Relaxed structures: TaNbCN

In TaNbCN, every Nb atom was replaced by Zr, Mo or Hf. Each began in the structure of TaNbCN, and the atoms and the lattice relaxed within its symmetry.

TaNbCN (R3m), relaxed in r2SCAN-L (VASP):
{"group": "R3m", "cell": {"a": 3.153, "c": 15.495}, "sites": [["C", "3a", 0, 0, 0.5018], ["N", "3a", 0, 0, 0.9972], ["Nb", "3a", 0, 0, 0.7572], ["Ta", "3a", 0, 0, 0.2438]]}

TaNbCN (R3m), relaxed in r2SCAN+SOC (our DFT code):
{"group": "R3m", "cell": {"a": 3.143, "c": 15.467}, "sites": [["C", "3a", 0, 0, 0.4981], ["N", "3a", 0, 0, 0.003], ["Nb", "3a", 0, 0, 0.2426], ["Ta", "3a", 0, 0, 0.7563]]}

TaNbCN (R3m), relaxed in HISS (our DFT code):
{"group": "R3m", "cell": {"a": 3.116, "c": 15.379}, "sites": [["C", "3a", 0, 0, 0.4982], ["N", "3a", 0, 0, 0.0027], ["Nb", "3a", 0, 0, 0.2428], ["Ta", "3a", 0, 0, 0.7563]]}

TaNbCN (R3m), relaxed in HSE06 (our DFT code):
{"group": "R3m", "cell": {"a": 3.126, "c": 15.421}, "sites": [["C", "3a", 0, 0, 0.4984], ["N", "3a", 0, 0, 0.0026], ["Nb", "3a", 0, 0, 0.2428], ["Ta", "3a", 0, 0, 0.7561]]}

TaNbCN (R3m), relaxed in optB88-vdW (CP2K):
{"group": "R3m", "cell": {"a": 3.148, "c": 15.495}, "sites": [["C", "3a", 0, 0, 0.5024], ["N", "3a", 0, 0, 0.9962], ["Nb", "3a", 0, 0, 0.7571], ["Ta", "3a", 0, 0, 0.2443]]}

TaZrCN (R3m), relaxed in r2SCAN (our DFT code):
{"group": "R3m", "cell": {"a": 3.197, "c": 15.803}, "sites": [["C", "3a", 0, 0, 0.4952], ["N", "3a", 0, 0, 0.0043], ["Ta", "3a", 0, 0, 0.7536], ["Zr", "3a", 0, 0, 0.2469]]}

TaZrCN (R3m), relaxed in r2SCAN+SOC (our DFT code):
{"group": "R3m", "cell": {"a": 3.197, "c": 15.801}, "sites": [["C", "3a", 0, 0, 0.4951], ["N", "3a", 0, 0, 0.0043], ["Ta", "3a", 0, 0, 0.7536], ["Zr", "3a", 0, 0, 0.247]]}

TaZrCN (R3m), relaxed in HSE06 (our DFT code):
{"group": "R3m", "cell": {"a": 3.186, "c": 15.718}, "sites": [["C", "3a", 0, 0, 0.5045], ["N", "3a", 0, 0, 0.9958], ["Ta", "3a", 0, 0, 0.2468], ["Zr", "3a", 0, 0, 0.7529]]}

TaZrCN (R3m), relaxed in optB88-vdW (CP2K):
{"group": "R3m", "cell": {"a": 3.199, "c": 15.809}, "sites": [["C", "3a", 0, 0, 0.4949], ["N", "3a", 0, 0, 0.0048], ["Ta", "3a", 0, 0, 0.7533], ["Zr", "3a", 0, 0, 0.2471]]}

TaMoCN (R3m), relaxed in r2SCAN+SOC (our DFT code):
{"group": "R3m", "cell": {"a": 3.117, "c": 15.43}, "sites": [["C", "3a", 0, 0, 0.5008], ["Mo", "3a", 0, 0, 0.2361], ["N", "3a", 0, 0, 0.008], ["Ta", "3a", 0, 0, 0.755]]}

TaMoCN (R3m), relaxed in HSE06 (our DFT code):
{"group": "R3m", "cell": {"a": 3.101, "c": 15.349}, "sites": [["C", "3a", 0, 0, 0.4992], ["Mo", "3a", 0, 0, 0.7635], ["N", "3a", 0, 0, 0.9923], ["Ta", "3a", 0, 0, 0.245]]}

TaMoCN (R3m), relaxed in optB88-vdW (CP2K):
{"group": "R3m", "cell": {"a": 3.125, "c": 15.467}, "sites": [["C", "3a", 0, 0, 0.5001], ["Mo", "3a", 0, 0, 0.2366], ["N", "3a", 0, 0, 0.0088], ["Ta", "3a", 0, 0, 0.7545]]}

TaHfCN (R3m), relaxed in r2SCAN-L (VASP):
{"group": "R3m", "cell": {"a": 3.184, "c": 15.681}, "sites": [["C", "3a", 0, 0, 0.498], ["Hf", "3a", 0, 0, 0.2472], ["N", "3a", 0, 0, 0.0012], ["Ta", "3a", 0, 0, 0.7537]]}

TaHfCN (R3m), relaxed in r2SCAN+SOC (our DFT code):
{"group": "R3m", "cell": {"a": 3.177, "c": 15.665}, "sites": [["C", "3a", 0, 0, 0.5025], ["Hf", "3a", 0, 0, 0.7531], ["N", "3a", 0, 0, 0.9981], ["Ta", "3a", 0, 0, 0.2463]]}

TaHfCN (R3m), relaxed in HISS (our DFT code):
{"group": "R3m", "cell": {"a": 3.164, "c": 15.588}, "sites": [["C", "3a", 0, 0, 0.5028], ["Hf", "3a", 0, 0, 0.7531], ["N", "3a", 0, 0, 0.9977], ["Ta", "3a", 0, 0, 0.2465]]}

TaHfCN (R3m), relaxed in HSE06 (our DFT code):
{"group": "R3m", "cell": {"a": 3.174, "c": 15.627}, "sites": [["C", "3a", 0, 0, 0.5027], ["Hf", "3a", 0, 0, 0.7529], ["N", "3a", 0, 0, 0.9977], ["Ta", "3a", 0, 0, 0.2467]]}

TaHfCN (R3m), relaxed in optB88-vdW (CP2K):
{"group": "R3m", "cell": {"a": 3.178, "c": 15.645}, "sites": [["C", "3a", 0, 0, 0.5021], ["Hf", "3a", 0, 0, 0.7529], ["N", "3a", 0, 0, 0.9984], ["Ta", "3a", 0, 0, 0.2466]]}

TaMoCN (R3m), held on the lattice of TaNbCN, relaxed in r2SCAN (our DFT code):
{"group": "R3m", "cell": {"a": 3.144, "c": 15.466}, "sites": [["C", "3a", 0, 0, 0.5008], ["Mo", "3a", 0, 0, 0.2357], ["N", "3a", 0, 0, 0.0084], ["Ta", "3a", 0, 0, 0.7551]]}

TaMoCN (R3m), held on the lattice of TaNbCN, relaxed in PBEsol (our DFT code):
{"group": "R3m", "cell": {"a": 3.126, "c": 15.356}, "sites": [["C", "3a", 0, 0, 0.5013], ["Mo", "3a", 0, 0, 0.2364], ["N", "3a", 0, 0, 0.0076], ["Ta", "3a", 0, 0, 0.7547]]}

TaMoCN (R3m), held on the lattice of TaNbCN, relaxed in r2SCAN+SOC (our DFT code):
{"group": "R3m", "cell": {"a": 3.143, "c": 15.467}, "sites": [["C", "3a", 0, 0, 0.4993], ["Mo", "3a", 0, 0, 0.7643], ["N", "3a", 0, 0, 0.9916], ["Ta", "3a", 0, 0, 0.2449]]}

TaMoCN (R3m), held on the lattice of TaNbCN, relaxed in HSE06 (our DFT code):
{"group": "R3m", "cell": {"a": 3.126, "c": 15.42}, "sites": [["C", "3a", 0, 0, 0.4993], ["Mo", "3a", 0, 0, 0.764], ["N", "3a", 0, 0, 0.9917], ["Ta", "3a", 0, 0, 0.2449]]}

TaMoCN (R3m), held on the lattice of TaNbCN, relaxed in optB88-vdW (CP2K):
{"group": "R3m", "cell": {"a": 3.148, "c": 15.496}, "sites": [["C", "3a", 0, 0, 0.4999], ["Mo", "3a", 0, 0, 0.7638], ["N", "3a", 0, 0, 0.9908], ["Ta", "3a", 0, 0, 0.2454]]}
